Tetragonal SrMnIn2 from first principles

SrMnIn2 was built from CaMnBi2 (P4/nmm) by replacing Ca by Sr, then replacing Bi by In.

PBEsol: plane-wave DFT (VASP), gave the structure
PET-OMat-S: machine-learned potential, relaxed for itself

Computing times, on virtual CPUs of a shared server
Method | k-points | One run
PBEsol (VASP) | 9×9×4 | 3.4 min on 4 CPUs
PET-OMat-S | n/a | under 1 s on 1 CPU
One run is the wall time to compute the 8-atom cell from scratch, at fixed geometry with those k-points, plus any analysis of its bands, orbitals and charges, which differs between methods.

A machine-learned potential finds that this structure, once disturbed, distorts and gains at least 121 meV per atom. The density of states is a broadened average over interpolated bands, and can be 20% or more from the value at the Fermi level itself. The formation energy's elemental references include antiferromagnetic fcc Mn. Bulk SrMnIn2 was computed with one antiparallel order, which can lower its symmetry. At its relaxed geometry under PBEsol, the parallel order ends about 45 meV per magnetic atom higher, and no other order was tried.

The crystal is tetragonal (P4/nmm). Its primitive cell in POSCAR format:
SrMnIn2
1.0
0 0 4.3319
-4.3319 0 0
0 -11.6701 0
Sr Mn In
2 2 4
Direct
0 0.5 0.7544
0.5 0 0.2456
0 0 0
0.5 0.5 0
0 0 0.5
0.5 0.5 0.5
0 0.5 0.139
0.5 0 0.861

Formation energy (eV/atom): PBEsol gives 0.069, PET-OMat-S gives 0.012
Volume per atom (Å³): PBEsol gives 27.37, PET-OMat-S gives 29.02
Density of states at E_F (states/eV per atom): PBEsol gives 0.86

It has no band gap in PBEsol, and the states at the Fermi level are mainly Mn d and In p.

At 0 K, PET-OMat-S finds almost no stiffness against one strain. In PBEsol it is unstable against its elements.